Computed properties of Sc4Pd4Cu4Ga2AlIn (I-42m)

Sc4Pd4Cu4Ga2AlIn was derived from Zr2Pd2Cu2GaAl (P-4m2) by replacing 50% of the Al by In in an ordered pattern, then replacing Zr by Sc.

Method
The geometry is from r2SCAN (VASP, 500 eV cutoff) under symmetry constraints. Values from PBEsol (GPAW), the machine-learned potential PET-OMAD-S and SOGGA11 (VASP) follow a separate relaxation.

Computing times, on virtual CPUs of a shared Intel Xeon server
Method | k-points | One run
r2SCAN (VASP) | 5×5×5 | not given
PBEsol (GPAW) | 5×5×5 | 4.6 min on 8 CPUs
SOGGA11 (VASP) | 5×5×5 | not given
PET-OMAD-S | n/a | under 1 s on 1 CPU
One run is the wall time to compute the 16-atom cell from scratch, at fixed geometry with those k-points, plus any analysis of its bands, orbitals and charges, which differs between methods.

SOGGA11 is a GGA of the Minnesota family, which keeps the gradient expansion to second order and was otherwise fitted to molecules. The density of states is a broadened average over interpolated bands, and can be 20% or more from the value at the Fermi level itself.

Structure
Tetragonal, I-42m (No. 121), with a = 6.298 Å, c = 12.729 Å
In 2a (0, 0, 0)
Al 2b (0, 0, 1/2)
Cu 8i (0.266, 0.266, 0.1276)
Ga 4d (0, 1/2, 1/4)
Sc 4e (0, 0, 0.2403), 4c (0, 1/2, 0)
Pd 8i (0.233, 0.233, 0.3724)

Properties
Property | Method and value
Formation energy (eV/atom) | r2SCAN gives −0.643, PBEsol gives −0.645, PET-OMAD-S gives −0.640, SOGGA11 gives −0.614
Volume per atom (Å³) | r2SCAN gives 15.78, PBEsol gives 15.46, PET-OMAD-S gives 15.44, SOGGA11 gives 16.69
Bulk modulus (GPa) | PET-OMAD-S gives 117
Density of states within 0.4 eV of E_F (states/eV per atom) | r2SCAN gives 0.47, PBEsol gives 0.50, SOGGA11 gives 0.52

It has no band gap in r2SCAN.

Stability
At 0 K, PET-OMAD-S finds no imaginary vibration in a supercell of 64 atoms.